Relaxed structures: Li2GaBS4

In Li2GaBS4, every S atom was replaced by O, Se or Te. Each began in the structure of Li2GaBS4, and the atoms and the lattice relaxed within its symmetry.

Li2GaBO4 (I-4), relaxed in PBEsol (our DFT code):
{"group": "I-4", "cell": {"a": 4.354, "c": 7.521}, "sites": [["B", "2c", 0, 0.5, 0.25], ["Ga", "2b", 0, 0, 0.5], ["Li", "2a", 0, 0, 0], ["Li", "2d", 0, 0.5, 0.75], ["O", "8g", 0.1934, 0.2916, 0.3607]]}

Li2GaBO4 (I-4), relaxed in optB86b-vdW (VASP):
{"group": "I-4", "cell": {"a": 4.367, "c": 7.572}, "sites": [["B", "2c", 0, 0.5, 0.25], ["Ga", "2b", 0, 0, 0.5], ["Li", "2a", 0, 0, 0], ["Li", "2d", 0, 0.5, 0.75], ["O", "8g", 0.1947, 0.2917, 0.3606]]}

Li2GaBSe4 (I-4), relaxed in PBEsol (our DFT code):
{"group": "I-4", "cell": {"a": 5.757, "c": 9.782}, "sites": [["B", "2c", 0, 0.5, 0.25], ["Ga", "2b", 0, 0, 0.5], ["Li", "2a", 0, 0, 0], ["Li", "2d", 0, 0.5, 0.75], ["Se", "8g", 0.208, 0.2822, 0.3644]]}

Li2GaBSe4 (I-4), relaxed in optB86b-vdW (VASP):
{"group": "I-4", "cell": {"a": 5.78, "c": 9.898}, "sites": [["B", "2c", 0, 0.5, 0.25], ["Ga", "2b", 0, 0, 0.5], ["Li", "2a", 0, 0, 0], ["Li", "2d", 0, 0.5, 0.75], ["Se", "8g", 0.21, 0.2821, 0.3644]]}

Li2GaBTe4 (I-4), relaxed in PBEsol (our DFT code):
{"group": "I-4", "cell": {"a": 6.231, "c": 10.766}, "sites": [["B", "2c", 0, 0.5, 0.25], ["Ga", "2b", 0, 0, 0.5], ["Li", "2a", 0, 0, 0], ["Li", "2d", 0, 0.5, 0.75], ["Te", "8g", 0.2116, 0.2802, 0.365]]}

Li2GaBTe4 (I-4), relaxed in optB86b-vdW (VASP):
{"group": "I-4", "cell": {"a": 6.262, "c": 10.893}, "sites": [["B", "2c", 0, 0.5, 0.25], ["Ga", "2b", 0, 0, 0.5], ["Li", "2a", 0, 0, 0], ["Li", "2d", 0, 0.5, 0.75], ["Te", "8g", 0.2136, 0.28, 0.3651]]}

Li2GaBSe4 (I-4), held on the lattice of Li2GaBS4, relaxed in r2SCAN (our DFT code):
{"group": "I-4", "cell": {"a": 5.475, "c": 9.297}, "sites": [["B", "2c", 0, 0.5, 0.25], ["Ga", "2b", 0, 0, 0.5], ["Li", "2a", 0, 0, 0], ["Li", "2d", 0, 0.5, 0.75], ["Se", "8g", 0.2183, 0.7225, 0.135]]}

Li2GaBSe4 (I-4), held on the lattice of Li2GaBS4, relaxed in PBEsol (our DFT code):
{"group": "I-4", "cell": {"a": 5.456, "c": 9.21}, "sites": [["B", "2c", 0, 0.5, 0.25], ["Ga", "2b", 0, 0, 0.5], ["Li", "2a", 0, 0, 0], ["Li", "2d", 0, 0.5, 0.75], ["Se", "8g", 0.2174, 0.7244, 0.1356]]}

Li2GaBSe4 (I-4), held on the lattice of Li2GaBS4, relaxed in optB86b-vdW (VASP):
{"group": "I-4", "cell": {"a": 5.469, "c": 9.288}, "sites": [["B", "2c", 0, 0.5, 0.25], ["Ga", "2b", 0, 0, 0.5], ["Li", "2a", 0, 0, 0], ["Li", "2d", 0, 0.5, 0.75], ["Se", "8g", 0.2178, 0.726, 0.1355]]}
